Relaxed structures: ZnSe

Biaxial strain was applied to ZnSe in the (001) plane. Positive strain is tensile. The atoms and the rest of the lattice relaxed, so that the only stress is the imposed one.

ZnSe (F-43m), -2% biaxial strain in the (001) plane, relaxed in PBEsol (Quantum ESPRESSO):
{"group": "I-4m2", "cell": {"a": 3.902, "c": 5.764}, "sites": [["Se", "2c", 0, 0.5, 0.25], ["Zn", "2a", 0, 0, 0]]}

ZnSe (F-43m), -2% biaxial strain in the (001) plane, relaxed in PBE (VASP):
{"group": "I-4m2", "cell": {"a": 3.976, "c": 5.865}, "sites": [["Se", "2c", 0, 0.5, 0.25], ["Zn", "2a", 0, 0, 0]]}

ZnSe (F-43m), -2% biaxial strain in the (001) plane, relaxed in AM05 (SIESTA):
{"group": "I-4m2", "cell": {"a": 3.951, "c": 5.836}, "sites": [["Se", "2c", 0, 0.5, 0.25], ["Zn", "2a", 0, 0, 0]]}

ZnSe (F-43m), -1% biaxial strain in the (001) plane, relaxed in PBEsol (Quantum ESPRESSO):
{"group": "I-4m2", "cell": {"a": 3.941, "c": 5.697}, "sites": [["Se", "2c", 0, 0.5, 0.25], ["Zn", "2a", 0, 0, 0]]}

ZnSe (F-43m), -1% biaxial strain in the (001) plane, relaxed in PBE (VASP):
{"group": "I-4m2", "cell": {"a": 4.016, "c": 5.801}, "sites": [["Se", "2c", 0, 0.5, 0.25], ["Zn", "2a", 0, 0, 0]]}

ZnSe (F-43m), -1% biaxial strain in the (001) plane, relaxed in AM05 (SIESTA):
{"group": "I-4m2", "cell": {"a": 3.991, "c": 5.767}, "sites": [["Se", "2c", 0, 0.5, 0.25], ["Zn", "2a", 0, 0, 0]]}

ZnSe (F-43m), +1% biaxial strain in the (001) plane, relaxed in PBEsol (Quantum ESPRESSO):
{"group": "I-4m2", "cell": {"a": 4.021, "c": 5.563}, "sites": [["Se", "2c", 0, 0.5, 0.25], ["Zn", "2a", 0, 0, 0]]}

ZnSe (F-43m), +1% biaxial strain in the (001) plane, relaxed in PBE (VASP):
{"group": "I-4m2", "cell": {"a": 4.097, "c": 5.671}, "sites": [["Se", "2c", 0, 0.5, 0.25], ["Zn", "2a", 0, 0, 0]]}

ZnSe (F-43m), +1% biaxial strain in the (001) plane, relaxed in AM05 (SIESTA):
{"group": "I-4m2", "cell": {"a": 4.071, "c": 5.63}, "sites": [["Se", "2c", 0, 0.5, 0.25], ["Zn", "2a", 0, 0, 0]]}

ZnSe (F-43m), +2% biaxial strain in the (001) plane, relaxed in PBEsol (Quantum ESPRESSO):
{"group": "I-4m2", "cell": {"a": 4.061, "c": 5.493}, "sites": [["Se", "2c", 0, 0.5, 0.25], ["Zn", "2a", 0, 0, 0]]}

ZnSe (F-43m), +2% biaxial strain in the (001) plane, relaxed in PBE (VASP):
{"group": "I-4m2", "cell": {"a": 4.138, "c": 5.604}, "sites": [["Se", "2c", 0, 0.5, 0.25], ["Zn", "2a", 0, 0, 0]]}

ZnSe (F-43m), +2% biaxial strain in the (001) plane, relaxed in AM05 (SIESTA):
{"group": "I-4m2", "cell": {"a": 4.112, "c": 5.56}, "sites": [["Se", "2d", 0, 0.5, 0.75], ["Zn", "2a", 0, 0, 0]]}

ZnSe (F-43m), +2% biaxial strain in the (001) plane, other dimensions held, relaxed in PBEsol (Quantum ESPRESSO):
{"group": "I-4m2", "cell": {"a": 4.061, "c": 5.63}, "sites": [["Se", "2c", 0, 0.5, 0.25], ["Zn", "2a", 0, 0, 0]]}

ZnSe (F-43m), +2% biaxial strain in the (001) plane, other dimensions held, relaxed in PBE (VASP):
{"group": "I-4m2", "cell": {"a": 4.138, "c": 5.737}, "sites": [["Se", "2c", 0, 0.5, 0.25], ["Zn", "2a", 0, 0, 0]]}

ZnSe (F-43m), +2% biaxial strain in the (001) plane, other dimensions held, relaxed in AM05 (SIESTA):
{"group": "I-4m2", "cell": {"a": 4.112, "c": 5.701}, "sites": [["Se", "2d", 0, 0.5, 0.75], ["Zn", "2a", 0, 0, 0]]}
